Relaxed structures: SrCu2O2

Biaxial strain was applied to SrCu2O2 in the (001) plane. Positive strain is tensile. The atoms and the rest of the lattice relaxed, so that the only stress is the imposed one.

SrCu2O2 (I41/amd), -1% biaxial strain in the (001) plane, relaxed in r2SCAN (VASP):
{"group": "I4_1/amd", "origin": 2, "cell": {"a": 5.402, "c": 9.914}, "sites": [["Cu", "8d", 0, 0, 0.5], ["O", "8e", 0, 0.25, 0.1236], ["Sr", "4a", 0, 0.25, 0.875]]}

SrCu2O2 (I41/amd), -1% biaxial strain in the (001) plane, relaxed in PBEsol (VASP):
{"group": "I4_1/amd", "origin": 2, "cell": {"a": 5.365, "c": 9.848}, "sites": [["Cu", "8d", 0, 0, 0.5], ["O", "8e", 0, 0.25, 0.123], ["Sr", "4a", 0, 0.25, 0.875]]}

SrCu2O2 (I41/amd), +2% biaxial strain in the (001) plane, relaxed in r2SCAN (VASP):
{"group": "I4_1/amd", "origin": 2, "cell": {"a": 5.565, "c": 9.71}, "sites": [["Cu", "8d", 0, 0, 0.5], ["O", "8e", 0, 0.25, 0.1262], ["Sr", "4a", 0, 0.25, 0.875]]}

SrCu2O2 (I41/amd), +2% biaxial strain in the (001) plane, relaxed in PBEsol (VASP):
{"group": "I4_1/amd", "origin": 2, "cell": {"a": 5.527, "c": 9.647}, "sites": [["Cu", "8d", 0, 0, 0.5], ["O", "8e", 0, 0.25, 0.1256], ["Sr", "4a", 0, 0.25, 0.875]]}

SrCu2O2 (I41/amd), +2% biaxial strain in the (001) plane, other dimensions held, relaxed in r2SCAN (VASP):
{"group": "I4_1/amd", "origin": 2, "cell": {"a": 5.565, "c": 9.843}, "sites": [["Cu", "8d", 0, 0, 0.5], ["O", "8e", 0, 0.25, 0.1267], ["Sr", "4a", 0, 0.25, 0.875]]}

SrCu2O2 (I41/amd), +2% biaxial strain in the (001) plane, other dimensions held, relaxed in PBEsol (VASP):
{"group": "I4_1/amd", "origin": 2, "cell": {"a": 5.527, "c": 9.779}, "sites": [["Cu", "8d", 0, 0, 0.5], ["O", "8e", 0, 0.25, 0.1261], ["Sr", "4a", 0, 0.25, 0.875]]}
